Tetragonal ScBa2BiO6 from first principles

This crystal was derived from ScPb2NbO6 (P4/mmm; itself made from PbTiO3 by substitution) by replacing Nb by Bi, then replacing Pb by Ba.

The geometry is from PBEsol (Quantum ESPRESSO, 80 Ry cutoff) under symmetry constraints. Single-point runs followed with the hybrid PBE0 (VASP). Values from the machine-learned potential MACE-MPA-0 follow a separate relaxation.

Computing times, on virtual CPUs of a shared server
Method | k-points | One run
PBEsol (Quantum ESPRESSO) | 6×6×3 | 3.5 min on 2 CPUs
PBE0 (VASP) | 3×3×2 | not given
MACE-MPA-0 | n/a | under 1 s on 1 CPU
One run is the wall time to compute the 10-atom cell from scratch, at fixed geometry with those k-points, plus any analysis of its bands, orbitals and charges, which differs between methods.

A machine-learned potential finds that this structure, once disturbed, distorts and gains at least 13 meV per atom. The PBE0 k-mesh misses a band edge, which was reached by a step of 0.33 eV along the PBEsol bands. Spin-orbit coupling is left out of the properties listed below, though the crystal holds Bi.

data_ScBa2BiO6
_symmetry_space_group_name_H-M 'P4/mmm'
_symmetry_Int_Tables_number 123
_cell_length_a 4.204
_cell_length_b 4.204
_cell_length_c 8.367
_cell_angle_alpha 90
_cell_angle_beta 90
_cell_angle_gamma 90
loop_
_atom_site_label
_atom_site_fract_x
_atom_site_fract_y
_atom_site_fract_z
O1 0 0.5 0
O2 0.5 0.5 0.2476
O3 0 0.5 0.5
Sc1 0.5 0.5 0.5
Bi1 0.5 0.5 0
Ba1 0 0 0.2732

Sc has 6 O at 2.10 to 2.11 Å; Bi has 6 O at 2.07 to 2.10 Å.

Method | Band gap (eV) | Formation energy (eV/atom) | Volume per atom (Å³) | Bulk modulus (GPa)
PBEsol | 0.00 | −2.432 | 14.79 | n/a
PBE0 | 0.81 | n/a | n/a | n/a
MACE-MPA-0 | n/a | −2.507 | 15.51 | 107

It has no band gap in PBEsol. mBJ in the program VASP has no result, as it failed a test of convergence.

At 0 K, MACE-MPA-0 finds it unstable, with imaginary vibration in a supercell of 40 atoms (down to 129i cm⁻¹).